Relaxed structures: Mn3Ga2Al

Shear strain was applied to Mn3Ga2Al between [010] and [001]. The strain is the decrease of the right angle between them, in hundredths of a radian. Indices refer to the conventional cell of the ordered crystal (Cmmm). On the tetragonal axes of the simpler crystal in which Al and Ga aren't told apart, [001] is of the type <001> and [010] is of the type <110>. Only the atoms relaxed in the strained cells.

Mn3Ga2Al (Cmmm), spin-polarized, relaxed in r2SCAN+rVV10:
{"group": "Cmmm", "cell": {"a": 3.786, "b": 11.375, "c": 3.706}, "sites": [["Al", "2c", 0, 0.5, 0.5], ["Ga", "4j", 0, 0.1653, 0.5], ["Mn", "2a", 0, 0, 0], ["Mn", "4i", 0, 0.3332, 0]]}

Mn3Ga2Al (Cmmm), spin-polarized, relaxed in HSE06 (doubtful):
{"group": "Cmmm", "cell": {"a": 4.039, "b": 12.081, "c": 3.958}, "sites": [["Al", "2c", 0, 0.5, 0.5], ["Ga", "4j", 0, 0.1641, 0.5], ["Mn", "2a", 0, 0, 0], ["Mn", "4i", 0, 0.3333, 0]]}

Mn3Ga2Al (Cmmm), +1.5% shear strain between [010] and [001], spin-polarized, relaxed in r2SCAN:
{"group": "C2/m", "cell": {"a": 11.409, "b": 3.798, "c": 3.727, "beta": 90.86}, "sites": [["Al", "2d", 0, 0.5, 0.5], ["Ga", "4i", 0.1653, 0, 0.5003], ["Mn", "2a", 0, 0, 0], ["Mn", "4i", 0.1667, 0.5, 0.0004]]}

Mn3Ga2Al (Cmmm), +1.5% shear strain between [010] and [001], spin-polarized, relaxed in PBEsol:
{"group": "C2/m", "cell": {"a": 11.401, "b": 3.798, "c": 3.53, "beta": 90.86}, "sites": [["Al", "2d", 0, 0.5, 0.5], ["Ga", "4i", 0.165, 0, 0.5003], ["Mn", "2a", 0, 0, 0], ["Mn", "4i", 0.1674, 0.5, 0.0004]]}

Mn3Ga2Al (Cmmm), +1.5% shear strain between [010] and [001], spin-polarized, relaxed in r2SCAN+rVV10:
{"group": "C2/m", "cell": {"a": 11.375, "b": 3.786, "c": 3.707, "beta": 90.86}, "sites": [["Al", "2d", 0, 0.5, 0.5], ["Ga", "4i", 0.1653, 0, 0.5002], ["Mn", "2a", 0, 0, 0], ["Mn", "4i", 0.1668, 0.5, 0.0004]]}

Mn3Ga2Al (Cmmm), +1.5% shear strain between [010] and [001], spin-polarized, relaxed in HSE06 (doubtful):
{"group": "C2/m", "cell": {"a": 12.081, "b": 4.04, "c": 3.958, "beta": 90.86}, "sites": [["Al", "2d", 0, 0.5, 0.5], ["Ga", "4i", 0.1641, 0, 0.5008], ["Mn", "2a", 0, 0, 0], ["Mn", "4i", 0.1667, 0.5, 0.0009]]}

Mn3Ga2Al (Cmmm), +3% shear strain between [010] and [001], spin-polarized, relaxed in r2SCAN:
{"group": "C2/m", "cell": {"a": 11.41, "b": 3.798, "c": 3.727, "beta": 91.72}, "sites": [["Al", "2d", 0, 0.5, 0.5], ["Ga", "4i", 0.1652, 0, 0.5006], ["Mn", "2a", 0, 0, 0], ["Mn", "4i", 0.1667, 0.5, 0.0008]]}

Mn3Ga2Al (Cmmm), +3% shear strain between [010] and [001], spin-polarized, relaxed in PBEsol:
{"group": "C2/m", "cell": {"a": 11.402, "b": 3.798, "c": 3.53, "beta": 91.72}, "sites": [["Al", "2d", 0, 0.5, 0.5], ["Ga", "4i", 0.165, 0, 0.5005], ["Mn", "2a", 0, 0, 0], ["Mn", "4i", 0.1674, 0.5, 0.0008]]}

Mn3Ga2Al (Cmmm), +3% shear strain between [010] and [001], spin-polarized, relaxed in r2SCAN+rVV10:
{"group": "C2/m", "cell": {"a": 11.376, "b": 3.786, "c": 3.707, "beta": 91.72}, "sites": [["Al", "2d", 0, 0.5, 0.5], ["Ga", "4i", 0.1653, 0, 0.5005], ["Mn", "2a", 0, 0, 0], ["Mn", "4i", 0.1668, 0.5, 0.0008]]}

Mn3Ga2Al (Cmmm), +3% shear strain between [010] and [001], spin-polarized, relaxed in HSE06 (doubtful):
{"group": "C2/m", "cell": {"a": 12.082, "b": 4.04, "c": 3.958, "beta": 91.72}, "sites": [["Al", "2d", 0, 0.5, 0.5], ["Ga", "4i", 0.164, 0, 0.5016], ["Mn", "2a", 0, 0, 0], ["Mn", "4i", 0.1666, 0.5, 0.0019]]}

Mn3Ga2Al (Cmmm), +4.5% shear strain between [010] and [001], spin-polarized, relaxed in r2SCAN:
{"group": "C2/m", "cell": {"a": 11.411, "b": 3.798, "c": 3.728, "beta": 92.58}, "sites": [["Al", "2d", 0, 0.5, 0.5], ["Ga", "4i", 0.1652, 0, 0.5009], ["Mn", "2a", 0, 0, 0], ["Mn", "4i", 0.1667, 0.5, 0.0012]]}

Mn3Ga2Al (Cmmm), +4.5% shear strain between [010] and [001], spin-polarized, relaxed in PBEsol:
{"group": "C2/m", "cell": {"a": 11.403, "b": 3.798, "c": 3.531, "beta": 92.58}, "sites": [["Al", "2d", 0, 0.5, 0.5], ["Ga", "4i", 0.165, 0, 0.5009], ["Mn", "2a", 0, 0, 0], ["Mn", "4i", 0.1674, 0.5, 0.0012]]}

Mn3Ga2Al (Cmmm), +4.5% shear strain between [010] and [001], spin-polarized, relaxed in r2SCAN+rVV10:
{"group": "C2/m", "cell": {"a": 11.377, "b": 3.786, "c": 3.708, "beta": 92.58}, "sites": [["Al", "2d", 0, 0.5, 0.5], ["Ga", "4i", 0.1652, 0, 0.5008], ["Mn", "2a", 0, 0, 0], ["Mn", "4i", 0.1668, 0.5, 0.0011]]}

Mn3Ga2Al (Cmmm), +4.5% shear strain between [010] and [001], spin-polarized, relaxed in HSE06 (doubtful):
{"group": "C2/m", "cell": {"a": 12.084, "b": 4.04, "c": 3.959, "beta": 92.58}, "sites": [["Al", "2d", 0, 0.5, 0.5], ["Ga", "4i", 0.1638, 0, 0.5026], ["Mn", "2a", 0, 0, 0], ["Mn", "4i", 0.1666, 0.5, 0.0029]]}
